Relaxed structures: Ba2Hf2P3Cl3

Biaxial strain was applied to Ba2Hf2P3Cl3 in the (0001) plane. Positive strain is tensile. The atoms and the rest of the lattice relaxed, so that the only stress is the imposed one.

Ba2Hf2P3Cl3 (P-6m2), -1.5% biaxial strain in the (0001) plane, relaxed in PBEsol (GPAW):
{"group": "P-6m2", "cell": {"a": 6.587, "c": 6.179}, "sites": [["Ba", "1d", "1/3", "2/3", 0.5], ["Ba", "1e", "2/3", "1/3", 0], ["Cl", "3j", 0.1744, 0.3488, 0], ["Hf", "2g", 0, 0, 0.2779], ["P", "3k", 0.3744, 0.1872, 0.5]]}

Ba2Hf2P3Cl3 (P-6m2), -3% biaxial strain in the (0001) plane, relaxed in PBEsol (GPAW):
{"group": "P-6m2", "cell": {"a": 6.486, "c": 6.225}, "sites": [["Ba", "1d", "1/3", "2/3", 0.5], ["Ba", "1e", "2/3", "1/3", 0], ["Cl", "3j", 0.1743, 0.3486, 0], ["Hf", "2g", 0, 0, 0.2792], ["P", "3k", 0.3803, 0.1902, 0.5]]}

Ba2Hf2P3Cl3 (P-6m2), -4.5% biaxial strain in the (0001) plane, relaxed in PBEsol (GPAW):
{"group": "P-6m2", "cell": {"a": 6.386, "c": 6.281}, "sites": [["Ba", "1d", "1/3", "2/3", 0.5], ["Ba", "1e", "2/3", "1/3", 0], ["Cl", "3j", 0.1738, 0.3477, 0], ["Hf", "2g", 0, 0, 0.2807], ["P", "3k", 0.3871, 0.1935, 0.5]]}

Ba2Hf2P3Cl3 (P-6m2), -4.5% biaxial strain in the (0001) plane, other dimensions held, relaxed in PBEsol (GPAW):
{"group": "P-6m2", "cell": {"a": 6.386, "c": 6.146}, "sites": [["Ba", "1d", "1/3", "2/3", 0.5], ["Ba", "1e", "2/3", "1/3", 0], ["Cl", "3j", 0.1759, 0.3518, 0], ["Hf", "2g", 0, 0, 0.2776], ["P", "3k", 0.3886, 0.1943, 0.5]]}
